Relaxed structures: RuPd

The crystal structure of RuPd was changed from P4/mmm to CsCl type or CuPt type. The composition was held, and the atoms and the lattice relaxed within each structure's symmetry.

RuPd (P4/mmm), unstable to distortion according to a learned potential, relaxed in r2SCAN (VASP):
{"group": "P4/mmm", "cell": {"a": 2.688, "c": 3.933}, "sites": [["Pd", "1a", 0, 0, 0], ["Ru", "1d", 0.5, 0.5, 0.5]]}

RuPd (Pm-3m), unstable to distortion according to a learned potential, relaxed in r2SCAN (VASP):
{"group": "Pm-3m", "cell": {"a": 3.069}, "sites": [["Pd", "1b", 0.5, 0.5, 0.5], ["Ru", "1a", 0, 0, 0]]}

RuPd (Pm-3m), unstable to distortion according to a learned potential, relaxed in PBE (VASP):
{"group": "Pm-3m", "cell": {"a": 3.089}, "sites": [["Pd", "1b", 0.5, 0.5, 0.5], ["Ru", "1a", 0, 0, 0]]}

RuPd (R-3m), relaxed in r2SCAN (VASP):
{"group": "R-3m", "cell": {"a": 2.706, "c": 13.429}, "sites": [["Pd", "3b", 0, 0, 0.5], ["Ru", "3a", 0, 0, 0]]}

RuPd (R-3m), relaxed in PBE (VASP):
{"group": "R-3m", "cell": {"a": 2.722, "c": 13.504}, "sites": [["Pd", "3b", 0, 0, 0.5], ["Ru", "3a", 0, 0, 0]]}
